Relaxed structures: Ge5Si

In Ge5Si, every Si atom was replaced by C or Sn. Each began in the structure of Ge5Si, and the atoms and the lattice relaxed within its symmetry.

Ge5Si (P21), relaxed in PBEsol (GPAW):
{"group": "P2_1", "cell": {"a": 5.888, "b": 6.9, "c": 5.895, "beta": 90.09}, "sites": [["Ge", "2a", 0.0802, 0.4969, 0.9089], ["Ge", "2a", 0.1318, 0.5087, 0.3267], ["Ge", "2a", 0.173, 0.7584, 0.6322], ["Ge", "2a", 0.3762, 0.2446, 0.8325], ["Ge", "2a", 0.4089, 0.2449, 0.4116], ["Si", "2a", 0.3309, 0.9965, 0.1276]]}

Ge5C (P21), relaxed in PBEsol (GPAW):
{"group": "P2_1", "cell": {"a": 5.607, "b": 5.886, "c": 6.183, "beta": 93.17}, "sites": [["C", "2a", 0.3514, 0.9764, 0.8978], ["Ge", "2a", 0.0095, 0.5332, 0.1031], ["Ge", "2a", 0.143, 0.4431, 0.7103], ["Ge", "2a", 0.1858, 0.2275, 0.3663], ["Ge", "2a", 0.3686, 0.8062, 0.6105], ["Ge", "2a", 0.4494, 0.7635, 0.1424]]}

Ge5C (P21), relaxed in r2SCAN (our DFT code) (doubtful: it relaxed to a cell whose proportions differ from the given one's by over 8%):
{"group": "P2_1", "cell": {"a": 5.584, "b": 6.237, "c": 5.953, "beta": 91.23}, "sites": [["C", "2a", 0.3586, 0.4791, 0.8902], ["Ge", "2a", 0.006, 0.0287, 0.1058], ["Ge", "2a", 0.14, 0.9643, 0.7095], ["Ge", "2a", 0.1552, 0.7496, 0.3653], ["Ge", "2a", 0.4094, 0.275, 0.6293], ["Ge", "2a", 0.4234, 0.2534, 0.1529]]}

Ge5Sn (P21), relaxed in PBEsol (GPAW):
{"group": "P2_1", "cell": {"a": 6.037, "b": 7.104, "c": 6.105, "beta": 90.43}, "sites": [["Ge", "2a", 0.0869, 0.0061, 0.1094], ["Ge", "2a", 0.1877, 0.7364, 0.3502], ["Ge", "2a", 0.3277, 0.5077, 0.8678], ["Ge", "2a", 0.3731, 0.2604, 0.1711], ["Ge", "2a", 0.4084, 0.2617, 0.584], ["Sn", "2a", 0.1339, 0.9777, 0.6796]]}

Ge5Sn (P21), relaxed in r2SCAN (our DFT code):
{"group": "P2_1", "cell": {"a": 6.059, "b": 7.272, "c": 6.136, "beta": 90.53}, "sites": [["Ge", "2a", 0.0822, 0.0044, 0.106], ["Ge", "2a", 0.1821, 0.753, 0.3605], ["Ge", "2a", 0.3311, 0.4927, 0.8687], ["Ge", "2a", 0.3751, 0.2454, 0.1695], ["Ge", "2a", 0.4159, 0.2599, 0.5804], ["Sn", "2a", 0.1286, 0.9946, 0.679]]}
